Relaxed structures: Pt3AgCu8

The outermost plane of Cu on both faces of a (001) film of Pt3AgCu8 was replaced by Co, Ni or Ir. The film has 24 atoms in its cell. They relaxed, at the in-plane lattice that an earlier step gave it.

A (001) film of Pt3AgCu8, about 13 Å thick ({111} on the underlying cubic axes), relaxed in PBEsol:
24
Lattice="5.2127 0 0 -2.4755 4.5874 0 0 0 23.7698" pbc="T T F"
Cu 0.999 0.979 6.39
Cu 2.35 3.243 6.39
Cu 3.628 0.945 6.681
Pt -0.275 3.274 6.666
Ag 1.539 2.192 8.619
Pt -2.263 4.461 8.59
Cu -1.068 2.153 8.803
Cu 0.335 4.505 8.803
Cu 0.271 1.324 10.813
Cu -0.964 3.685 10.799
Cu 1.701 3.72 10.813
Pt 2.885 1.389 10.927
Pt 0.375 2.886 12.843
Cu 1.56 0.555 12.957
Cu 4.224 0.59 12.97
Cu 2.99 2.951 12.957
Cu -0.884 2.122 14.966
Cu 0.45 4.357 14.966
Ag 1.722 2.083 15.151
Pt -2.165 4.402 15.18
Pt 3.536 1.001 17.103
Cu -0.367 3.33 17.089
Cu 0.911 1.032 17.38
Cu 2.261 3.296 17.38

A (001) film of Pt3AgCu8, about 13 Å thick ({111} on the underlying cubic axes), relaxed in r2SCAN:
24
Lattice="5.2127 0 0 -2.4755 4.5874 0 0 0 23.7698" pbc="T T F"
Cu 1.007 0.971 6.338
Cu 2.362 3.24 6.338
Cu 3.636 0.941 6.635
Pt -0.264 3.268 6.614
Ag 1.546 2.188 8.585
Pt -2.267 4.463 8.564
Cu -1.064 2.157 8.774
Cu 0.334 4.499 8.774
Cu 0.276 1.326 10.805
Cu -0.963 3.685 10.788
Cu 1.701 3.715 10.805
Pt 2.892 1.384 10.917
Pt 0.368 2.891 12.853
Cu 1.559 0.56 12.965
Cu 4.223 0.59 12.982
Cu 2.985 2.949 12.965
Cu -0.888 2.118 14.996
Cu 0.451 4.363 14.996
Ag 1.715 2.087 15.185
Pt -2.16 4.399 15.206
Cu -0.375 3.334 17.135
Pt 3.525 1.007 17.156
Cu 0.899 1.035 17.432
Cu 2.253 3.305 17.432

A (001) film of Pt3AgCu8, about 13 Å thick ({111} on the underlying cubic axes), with Co for the outermost Cu, spin-polarized, relaxed in PBEsol:
24
Lattice="5.2127 0 0 -2.4755 4.5874 0 0 0 23.9954" pbc="T T F"
Cu 4.002 0.722 6.671
Co 1.453 0.846 6.685
Co 2.683 2.907 6.685
Pt 0.041 3.086 6.679
Pt -2.258 4.458 8.708
Cu -1.113 2.138 8.806
Cu 0.327 4.551 8.806
Ag 1.473 2.231 8.876
Cu -0.93 3.665 10.858
Cu 0.259 1.309 10.967
Pt 2.903 1.378 11.02
Cu 1.708 3.738 10.967
Cu 1.552 0.537 13.028
Pt 0.358 2.897 12.976
Cu 3.001 2.966 13.028
Cu 4.191 0.61 13.138
Ag 1.787 2.044 15.12
Cu -0.839 2.137 15.189
Cu 0.458 4.311 15.189
Pt -2.169 4.405 15.288
Pt 3.22 1.189 17.316
Co 0.578 1.369 17.31
Co 1.807 3.429 17.31
Cu -0.741 3.553 17.324

A (001) film of Pt3AgCu8, about 13 Å thick ({111} on the underlying cubic axes), with Co for the outermost Cu, spin-polarized, relaxed in r2SCAN:
24
Lattice="5.2127 0 0 -2.4755 4.5874 0 0 0 23.9954" pbc="T T F"
Co 1.352 0.759 6.543
Co 2.711 3.037 6.543
Cu 3.934 0.763 6.633
Pt 0.078 3.064 6.624
Pt -2.3 4.483 8.686
Cu -1.101 2.172 8.786
Ag 1.508 2.211 8.815
Cu 0.303 4.525 8.786
Cu -0.941 3.672 10.855
Cu 0.273 1.319 10.954
Pt 2.915 1.371 11.009
Cu 1.706 3.721 10.954
Cu 1.554 0.554 13.041
Pt 0.345 2.904 12.987
Cu 2.988 2.956 13.041
Cu 4.202 0.603 13.141
Cu -0.85 2.103 15.209
Ag 1.753 2.065 15.181
Cu 0.482 4.337 15.209
Pt -2.127 4.38 15.31
Pt 3.182 1.212 17.371
Cu -0.673 3.512 17.362
Co 0.55 1.238 17.453
Co 1.909 3.516 17.453

A (001) film of Pt3AgCu8, about 13 Å thick ({111} on the underlying cubic axes), with Ni for the outermost Cu, spin-polarized, relaxed in PBEsol:
24
Lattice="5.2127 0 0 -2.4755 4.5874 0 0 0 23.9954" pbc="T T F"
Cu 2.919 1.368 6.636
Ni 0.246 1.305 6.679
Pt -0.868 3.628 6.694
Ni 1.705 3.751 6.679
Cu -1.07 2.153 8.809
Ag 1.52 2.203 8.759
Pt -2.291 4.477 8.803
Cu 0.335 4.507 8.809
Cu -0.94 3.671 10.897
Cu 0.282 1.345 10.964
Pt 2.914 1.372 10.988
Cu 1.687 3.7 10.964
Cu 1.573 0.575 13.031
Pt 0.347 2.903 13.008
Cu 2.979 2.93 13.031
Cu 4.201 0.604 13.098
Cu -0.882 2.122 15.187
Ag 1.74 2.072 15.237
Pt -2.137 4.385 15.192
Cu 0.451 4.355 15.187
Ni 1.555 0.524 17.316
Pt 4.129 0.647 17.301
Ni 3.015 2.97 17.316
Cu 0.341 2.907 17.359

A (001) film of Pt3AgCu8, about 13 Å thick ({111} on the underlying cubic axes), with Ni for the outermost Cu, spin-polarized, relaxed in r2SCAN (doubtful):
24
Lattice="5.2127 0 0 -2.4755 4.5874 0 0 0 23.9954" pbc="T T F"
Ni 0.286 1.253 6.598
Cu 2.953 1.349 6.601
Ni 1.77 3.741 6.598
Pt -0.808 3.592 6.653
Ag 1.503 2.214 8.725
Cu -1.088 2.154 8.791
Pt -2.293 4.479 8.764
Cu 0.324 4.522 8.791
Cu -0.939 3.671 10.885
Cu 0.281 1.343 10.956
Pt 2.914 1.372 10.982
Cu 1.689 3.702 10.956
Cu 1.572 0.573 13.04
Pt 0.347 2.903 13.013
Cu 2.979 2.932 13.04
Cu 4.2 0.604 13.11
Cu -0.864 2.121 15.204
Cu 0.461 4.341 15.204
Pt -2.134 4.384 15.231
Ag 1.758 2.061 15.27
Pt 4.069 0.683 17.342
Ni 1.49 0.534 17.397
Cu 0.308 2.927 17.395
Ni 2.975 3.022 17.397

A (001) film of Pt3AgCu8, about 13 Å thick ({111} on the underlying cubic axes), with Ir for the outermost Cu, relaxed in PBEsol:
24
Lattice="5.2127 0 0 -2.4755 4.5874 0 0 0 23.9954" pbc="T T F"
Cu 2.719 1.488 6.453
Pt -1.079 3.754 6.53
Ir 0.094 1.459 6.585
Ir 1.498 3.812 6.585
Cu -1.119 2.22 8.781
Ag 1.497 2.217 8.821
Pt -2.361 4.519 8.776
Cu 0.252 4.518 8.781
Cu -0.955 3.68 10.882
Cu 0.278 1.343 10.973
Pt 2.922 1.367 10.989
Cu 1.688 3.705 10.973
Cu 1.573 0.57 13.022
Pt 0.338 2.908 13.007
Cu 2.983 2.932 13.022
Cu 4.216 0.595 13.114
Cu -0.833 2.055 15.215
Ag 1.764 2.058 15.174
Pt -2.066 4.343 15.219
Cu 0.533 4.344 15.215
Ir 1.763 0.463 17.411
Ir 3.167 2.816 17.411
Pt 4.34 0.521 17.466
Cu 0.541 2.787 17.542

A (001) film of Pt3AgCu8, about 13 Å thick ({111} on the underlying cubic axes), with Ir for the outermost Cu, relaxed in r2SCAN:
24
Lattice="5.2127 0 0 -2.4755 4.5874 0 0 0 23.9954" pbc="T T F"
Cu 2.701 1.498 6.368
Ir 0.077 1.468 6.539
Pt -1.095 3.764 6.454
Ir 1.481 3.822 6.539
Pt -2.361 4.519 8.738
Cu -1.117 2.224 8.758
Ag 1.502 2.214 8.794
Cu 0.25 4.514 8.758
Cu -0.957 3.681 10.87
Cu 0.279 1.339 10.961
Pt 2.922 1.367 10.987
Cu 1.692 3.706 10.961
Cu 1.569 0.569 13.034
Pt 0.338 2.908 13.008
Cu 2.982 2.936 13.034
Cu 4.218 0.594 13.126
Cu -0.835 2.051 15.238
Ag 1.759 2.061 15.201
Cu 0.536 4.348 15.238
Pt -2.066 4.343 15.257
Ir 1.779 0.453 17.456
Pt 4.356 0.511 17.541
Ir 3.184 2.807 17.456
Cu 0.559 2.777 17.627
